Relaxed structures: HgZn3S4

Films of HgZn3S4 with (010) faces were cut to different thicknesses. Each has the bulk's composition, and bare surfaces. Indices refer to the conventional cell of the ordered crystal (Cm). On the hexagonal axes of the simpler crystal in which Zn and Hg aren't told apart, (010) is of the type {11-20}. The in-plane lattice was held at the bulk's, and all atoms relaxed.

HgZn3S4 (Cm), relaxed in PBEsol (GPAW):
{"group": "Cm", "cell": {"a": 14.388, "b": 3.857, "c": 6.718, "beta": 117.54}, "sites": [["Hg", "2a", 0.4956, 0, 0.1639], ["S", "2a", 0.0631, 0.5, 0.8793], ["S", "2a", 0.0747, 0, 0.4271], ["S", "2a", 0.3002, 0, 0.9691], ["S", "2a", 0.3151, 0.5, 0.4775], ["Zn", "2a", 0.2457, 0.5, 0.0818], ["Zn", "2a", 0.2557, 0, 0.5865], ["Zn", "2a", 0.4999, 0.5, 0.6649]]}

The (010) surface of HgZn3S4 (Cm), 3.9 Å film, relaxed in PBEsol (GPAW):
16
Lattice="12.7584 -0.0013 0 -0.0342 6.7177 0 0 0 14.93" pbc="T T F"
S 10.355 5.635 6.114
S 7.272 0.956 6.227
S 1.061 1.188 6.349
S 4.064 5.67 6.759
Zn 9.426 0.802 6.879
Hg 12.607 5.843 7.09
Zn 6.257 5.91 7.242
Zn 3.045 0.861 7.356
Zn 9.407 4.219 7.574
Zn 12.653 2.55 7.688
Hg 6.245 2.485 7.84
Zn 3.03 4.162 8.05
S 10.46 2.311 8.171
S 7.423 4.546 8.58
S 0.876 4.316 8.703
S 3.992 2.277 8.816

The (010) surface of HgZn3S4 (Cm), 5.8 Å film, relaxed in PBEsol (GPAW):
24
Lattice="12.7584 -0.0013 0 -0.0342 6.7177 0 0 0 16.8599" pbc="T T F"
S 7.315 1.144 6.237
S 0.932 1.371 6.389
S 10.202 5.345 6.399
S 4.028 5.599 6.471
Hg 12.524 5.966 6.746
Zn 9.398 0.66 6.916
Zn 3.041 0.826 6.92
Zn 6.198 6.002 6.888
S 10.448 2.102 8.43
Zn 0.168 2.22 8.43
Hg 6.529 2.164 8.43
S 3.972 2.297 8.43
S 0.943 4.414 8.43
Zn 9.635 4.38 8.43
Zn 3.285 4.561 8.43
S 7.247 4.629 8.43
Zn 9.398 0.66 9.944
Zn 3.041 0.826 9.94
Zn 6.198 6.002 9.972
Hg 12.524 5.966 10.114
S 4.028 5.599 10.389
S 0.932 1.371 10.471
S 10.202 5.345 10.461
S 7.315 1.144 10.622

The (010) surface of HgZn3S4 (Cm), 7.7 Å film, relaxed in PBEsol (GPAW):
32
Lattice="12.7584 -0.0013 0 -0.0342 6.7177 0 0 0 18.7899" pbc="T T F"
S 7.29 1.068 6.159
S 0.935 1.324 6.343
S 10.192 5.456 6.318
S 4.024 5.6 6.588
Hg 12.52 5.935 6.839
Zn 9.378 0.734 6.935
Zn 6.193 6 7.022
Zn 2.982 0.794 7.074
Hg 6.436 2.213 8.196
Zn 0.081 2.234 8.28
S 10.43 2.213 8.35
Zn 9.59 4.441 8.283
S 0.932 4.39 8.447
Zn 3.267 4.49 8.451
S 7.236 4.603 8.503
S 3.928 2.238 8.571
S 10.29 5.596 10.219
S 7.328 1.031 10.343
Zn 9.664 1.131 10.338
S 0.874 1.245 10.287
S 4.033 5.572 10.44
Zn 3.228 1.082 10.507
Zn 6.443 5.592 10.51
Hg 0.039 5.572 10.594
Zn 9.344 4.152 11.715
Zn 12.589 2.64 11.768
Zn 2.981 4.094 11.855
Hg 6.157 2.577 11.951
S 10.421 2.241 12.202
S 7.297 4.683 12.447
S 3.83 2.097 12.472
S 0.894 4.427 12.631

The (010) surface of HgZn3S4 (Cm), 9.6 Å film, relaxed in PBEsol (GPAW):
40
Lattice="12.7584 -0.0013 0 -0.0342 6.7177 0 0 0 20.7198" pbc="T T F"
S 7.304 1.107 6.167
S 0.907 1.345 6.379
S 10.132 5.402 6.419
S 4.026 5.615 6.52
Hg 12.448 5.985 6.755
Zn 9.353 0.711 7.002
Zn 2.982 0.796 7.012
Zn 6.191 6.02 6.958
Hg 6.436 2.201 8.242
S 0.934 4.376 8.301
Zn 0.076 2.221 8.362
S 10.424 2.176 8.435
Zn 9.574 4.408 8.418
Zn 3.261 4.529 8.409
S 7.219 4.606 8.444
S 3.92 2.281 8.472
S 7.332 1.042 10.36
Zn 9.666 1.047 10.36
Zn 3.203 1.134 10.36
S 0.854 1.254 10.36
Hg 0.068 5.534 10.36
S 10.279 5.505 10.36
S 4.006 5.637 10.36
Zn 6.375 5.619 10.36
S 3.92 2.281 12.248
S 10.424 2.176 12.285
Zn 9.574 4.408 12.301
Zn 3.261 4.529 12.311
S 7.219 4.606 12.276
Zn 0.076 2.221 12.357
S 0.934 4.376 12.419
Hg 6.436 2.201 12.478
Zn 9.353 0.711 13.718
Zn 2.982 0.796 13.708
Zn 6.191 6.02 13.761
Hg 12.448 5.985 13.965
S 4.026 5.615 14.2
S 0.907 1.345 14.341
S 10.132 5.402 14.301
S 7.304 1.107 14.553
